Crystal record: Sr2HoMn3O7 (Pmmm)

The starting structure is that of Ba2GdCu3O7 (Pmmm), with Gd replaced by Ho, Cu replaced by Mn, and Ba replaced by Sr.

VASP relaxed the atoms and the lattice in PBE+U, with PBE PAW potentials (O, Mn_pv, Sr_sv, Ho_3), a 520 eV cutoff, Gaussian smearing of 0.05 eV, U = 3.9 eV on Mn d and 6×6×2 k-points along the computed cell's own vectors. r2SCAN was run once at that geometry, with no U, from the same starting spins. The spins are collinear and spin–orbit coupling is left out, so no moment has an orbital part. An atom's moment is the part within a sphere round it, so the atoms' moments needn't add up to the cell's. In a test, such moments on V to Ni lay typically 0.2 to 0.4 μB from measured ordered moments. In a test, a search of spin orders like the one below ended with antiparallel spins for three in four known antiferromagnets, and with parallel ones for seven in eight ferromagnets.

Computing times, on virtual CPUs of a shared Intel Xeon server
Method | k-points | Work | Runs | Total CPU time
PBE+U (VASP) | 6×6×2 | 1 cell of 13 atoms, relaxed | 8 | 5.3 h
r2SCAN (VASP) | 6×6×2 | 1 cell of 13 atoms, fixed geometry | 1 | 47 min
A total includes any relaxation, mostly from another method's geometry, and further runs for band edges, spin states, other properties or references, whose cells and meshes can differ.

A machine-learned potential finds that the relaxed structure, once disturbed, distorts and gains about 33 meV per atom or more. The 4f electrons of Ho are frozen in the core, as in Ho³⁺, so no computed moment includes theirs. By Hund's rules the free ion has 10 μB, from spin and orbit together, and a crystal's field can lower that. In a metal, r2SCAN tends to overstate moments. The PBE+U formation energy is against the pure elements, each relaxed by the same method but with no U on Mn. It includes the fitted corrections of Wang et al. (2021) that the Materials Project uses: −0.687 eV for each O and −1.668 eV for each Mn. In a test on known compounds, such values lay typically 0.05 eV per atom from measured enthalpies, and over 0.18 in one case of ten. It doesn't show whether the crystal is stable against other compounds.

The crystal is orthorhombic, Pmmm (No. 47), with a = 3.818 Å, b = 4.022 Å, c = 11.675 Å. These and the sites are of the conventional cell, and the computed one has 13 atoms.

Element | Site | Position | Spin moment in PBE+U, without the 4f electrons of Ho (μB) | Spin moment in r2SCAN, without the 4f electrons of Ho (μB)
O | 2q | 0, 0, 0.1670 | 0.03 | 0.08
O | 2r | 0, 1/2, 0.3756 | 0.01 | 0.05
O | 2s | 1/2, 0, 0.3834 | 0.00 | 0.06
O | 1e | 0, 1/2, 0 | −0.03 | 0.01
Mn | 2q | 0, 0, 0.3443 | 4.28 | 4.11
Mn | 1a | 0, 0, 0 | 3.92 | 3.56
Sr | 2t | 1/2, 1/2, 0.1758 | −0.01 | −0.01
Ho | 1h | 1/2, 1/2, 1/2 | 0.03 | 0.02

Net spin moment of the 13-atom cell, without the 4f electrons of Ho: PBE+U gives 13.00 μB, r2SCAN gives 12.63 μB
Formation energy: PBE+U gives −2.666 eV/atom
Volume: PBE+U gives 13.79 Å³ per atom

In PBE+U the state given has parallel spins, and no gap or one of under 0.1 eV. Its spins started with sizes of 5 μB on Mn. The crystal was first relaxed from a start with parallel spins, and two other patterns of signs were then tried at that geometry. The first state is the one given. The nearest other had antiparallel spins that cancel, and lay 8 meV per atom of Mn above it. So small a difference leaves the true order open. The relaxation kept the symmetry of the atoms and their starting spins. Any distortions of under 0.02 Å were then averaged out.